Relaxed structures: TaMoCN

Shear strain was applied to TaMoCN between [0001] and [1-100]. The strain is the decrease of the right angle between them, in hundredths of a radian. Only the atoms relaxed in the strained cells.

TaMoCN (P3m1), +1.2% shear strain between [0001] and [1-100], relaxed in PBE (GPAW):
{"group": "Cm", "cell": {"a": 5.082, "b": 2.934, "c": 5.784, "beta": 90.69}, "sites": [["C", "2a", 0.0001, 0, 0.2561], ["Mo", "2a", 0.1678, 0.5, 0.494], ["N", "2a", 0.3324, 0, 0.7514], ["Ta", "2a", 0.1664, 0.5, 0.9985]]}

TaMoCN (P3m1), +2.4% shear strain between [0001] and [1-100], relaxed in PBE (GPAW):
{"group": "Cm", "cell": {"a": 5.082, "b": 2.934, "c": 5.784, "beta": 91.38}, "sites": [["C", "2a", 0.0002, 0, 0.2561], ["Mo", "2a", 0.1692, 0.5, 0.4939], ["N", "2a", 0.3313, 0, 0.7516], ["Ta", "2a", 0.166, 0.5, 0.9984]]}

TaMoCN (P3m1), +3.6% shear strain between [0001] and [1-100], relaxed in PBE (GPAW):
{"group": "Cm", "cell": {"a": 5.083, "b": 2.934, "c": 5.785, "beta": 92.06}, "sites": [["C", "2a", 0.0004, 0, 0.2562], ["Mo", "2a", 0.1707, 0.5, 0.4936], ["N", "2a", 0.33, 0, 0.7519], ["Ta", "2a", 0.1656, 0.5, 0.9983]]}
